Relaxed structures: LaMn2Ge2

In LaMn2Ge2, the spins of the Mn atoms were started parallel, alternating in sign from one plane of Mn to the next, or absent. Indices refer to the conventional cell of the ordered crystal (I4/mmm). The atoms, the lattice and the sizes of the moments relaxed in each state.

LaMn2Ge2 (I4/mmm), spins ferromagnetic, relaxed in PBEsol:
{"group": "I4/mmm", "cell": {"a": 4.002, "c": 10.905}, "sites": [["Ge", "4e", 0, 0, 0.373], ["La", "2a", 0, 0, 0], ["Mn", "4d", 0, 0.5, 0.25]]}

LaMn2Ge2 (I4/mmm), spins alternating (001) planes, relaxed in PBEsol:
{"group": "I4/mmm", "cell": {"a": 4.003, "c": 10.913}, "sites": [["Ge", "4e", 0, 0, 0.3733], ["La", "2a", 0, 0, 0], ["Mn", "4d", 0, 0.5, 0.25]]}

LaMn2Ge2 (I4/mmm), spins alternating (100) planes, relaxed in PBEsol:
{"group": "I4/mmm", "cell": {"a": 4.066, "c": 10.896}, "sites": [["Ge", "4e", 0, 0, 0.3759], ["La", "2a", 0, 0, 0], ["Mn", "4d", 0, 0.5, 0.25]]}

LaMn2Ge2 (started in I4/mmm), spins alternating (110) planes, relaxed in PBEsol:
{"group": "Cmme", "cell": {"a": 5.721, "b": 10.709, "c": 5.752}, "sites": [["Ge", "8m", 0, 0.1246, 0.2549], ["La", "4g", 0, 0.25, 0.7511], ["Mn", "4a", 0.25, 0, 0], ["Mn", "4b", 0.25, 0, 0.5]]}

LaMn2Ge2 (I4/mmm), no spin, relaxed in PBEsol:
{"group": "I4/mmm", "cell": {"a": 4.029, "c": 10.507}, "sites": [["Ge", "4e", 0, 0, 0.3673], ["La", "2a", 0, 0, 0], ["Mn", "4d", 0, 0.5, 0.25]]}
